LaPb2TaO6 (I4/m)

This crystal was derived from ScPb2TaO6 (Fm-3m) by relaxing it anew from a structure of space group I4/m, then replacing Sc by La.

Method
We optimised the atoms and lattice with plane-wave PBEsol in our DFT code, keeping the symmetry. We then ran the hybrid HSE06 (VASP) on the result. For comparison we relaxed it with the machine-learned potential MACE-MPA-0.

Computing times, on virtual CPUs of a shared AMD EPYC server
Method | k-points | One run
PBEsol (our DFT code) | 6×6×6 | 25 s on 1 CPU
r2SCAN (our DFT code) | 6×6×6 | 26 s on 1 CPU
PBE0-1/3 (VASP) | 3×3×3 | not given
HSE06 (VASP) | 3×3×3 | not given
MACE-MPA-0 | n/a | under 1 s on 1 CPU
One run is the wall time to compute the 10-atom cell from scratch, at fixed geometry with those k-points, plus any analysis of its bands, orbitals and charges, which differs between methods. Semilocal runs correct the energies, forces and stresses of HSE06 (VASP) for a coarse k-mesh, and a single run's time leaves them out.

A machine-learned potential finds that this structure, once disturbed, distorts and gains at least 58 meV per atom. Spin-orbit coupling is left out of the properties listed below, though the crystal holds Pb. The HSE06 k-mesh is coarse, which can put its gap about 0.05 eV off.

Properties
Band gap (eV): PBEsol gives 1.50, HSE06 gives 2.56
Formation energy (eV/atom): PBEsol gives −2.303
Volume per atom (Å³): PBEsol gives 15.15, MACE-MPA-0 gives 15.70
Harmonic-mean electron mass (m_e): PBEsol gives 0.333
Harmonic-mean hole mass (m_e): PBEsol gives 0.64
Highest TO phonon at Γ (cm⁻¹): PBEsol gives 778, MACE-MPA-0 gives 742

In PBEsol the gap is indirect; the valence edge is mainly O p; the conduction edge is mainly Pb p.

Stability
At 0 K, PBEsol finds it unstable, with imaginary vibration at the zone centre (down to 134i cm⁻¹).

Structure
{"space_group": "I4/m (No. 87)", "abc_angstrom": [5.917, 5.917, 8.653], "angles": [90, 90, 90], "sites": [["O", "4e", 0, 0, 0.2699], ["O", "8h", 0.1989, 0.3487, 0], ["La", "2a", 0, 0, 0], ["Ta", "2b", 0, 0, 0.5], ["Pb", "4d", 0, 0.5, 0.25]]}

La has 6 O at 2.34 to 2.38 Å; Ta has 6 O at 1.99 Å; Pb has 8 O at 2.62 to 2.96 Å.